Trigonal NiPt7Sn8 from first principles

This crystal was derived from PtSn (P63/mmc) by replacing 12.5% of the Pt by Ni in an ordered pattern.

Method
r2SCAN: meta-GGA DFT (our DFT code), gave the structure
HSE06: hybrid DFT (our DFT code), at the r2SCAN geometry
PBEsol: plane-wave DFT (our DFT code), relaxed for itself

Computing times, on virtual CPUs of a shared AMD EPYC server
Method | k-points | One run
r2SCAN (our DFT code) | 6×4×4 | 1.9 min on 1 CPU
r2SCAN (VASP) | 6×4×4 | not given
PBEsol (our DFT code) | 6×4×4 | 60 s on 1 CPU
r2SCAN (our DFT code, second run) | 6×4×4 | 79 s on 1 CPU
HSE06 (our DFT code) | 6×4×4 | 3.1 min on 8 CPUs
PBEsol+DMFT (w2dynamics) | 6×6×6 | not given
One run is the wall time to compute the 16-atom cell from scratch, at fixed geometry with those k-points, plus any analysis of its bands, orbitals and charges, which differs between methods. DMFT's k-points and times are for primitive cells, which can have fewer atoms, and one run covers its bands and all the iterations of its loop.

The properties listed below are for a state with no moment on Ni. HSE06 tends to make a metal's bands too wide and its moments too large, so a GGA is often nearer to measurement. The density of states is a broadened average over interpolated bands, and can be 20% or more from the value at the Fermi level itself.

Structure
The crystal is trigonal (P-3m1). Its primitive cell in fractional coordinates:
a, b, c = 5.439, 8.226, 8.226 Å; α, β, γ = 120°, 90°, 90°
Sn 0.7578 0.6745 0.8372
Sn 0.7449 0.6667 0.3333
Sn 0.7578 0.1628 0.8372
Sn 0.7578 0.1628 0.3255
Sn 0.2422 0.8372 0.6745
Sn 0.2422 0.8372 0.1628
Sn 0.2551 0.3333 0.6667
Sn 0.2422 0.3255 0.1628
Ni 0 0 0
Pt 0 0 0.5
Pt 0 0.5 0
Pt 0 0.5 0.5
Pt 0.5 0 0
Pt 0.5 0 0.5
Pt 0.5 0.5 0
Pt 0.5 0.5 0.5

Properties
Method | Formation energy (eV/atom) | Volume per atom (Å³) | Bulk modulus (GPa) | Density of states within 0.4 eV of E_F (states/eV per atom)
r2SCAN | −0.560 | 19.92 | n/a | 0.33
HSE06 | n/a | n/a | n/a | 0.27
PBEsol | −0.564 | 19.66 | 145 | 0.35

It has no band gap in r2SCAN, and the states at the Fermi level are mainly Sn p and Pt d. It has none in HSE06 either. With 7×6×6 k-points in place of 6×4×4, r2SCAN gives a density of states within 0.4 eV of E_F of 0.36 states/eV per atom. Dynamical mean-field theory (PBEsol+DMFT in w2dynamics; U = 8.5 eV and J = 0.93 eV on Ni d) describes the paramagnet at 600 K. Such results depend on U and J. The paramagnet is a Fermi liquid. It has a mass enhancement of 1.0 and no large unscreened d moment.

Stability
At 0 K, PBEsol finds no imaginary vibration at the zone centre.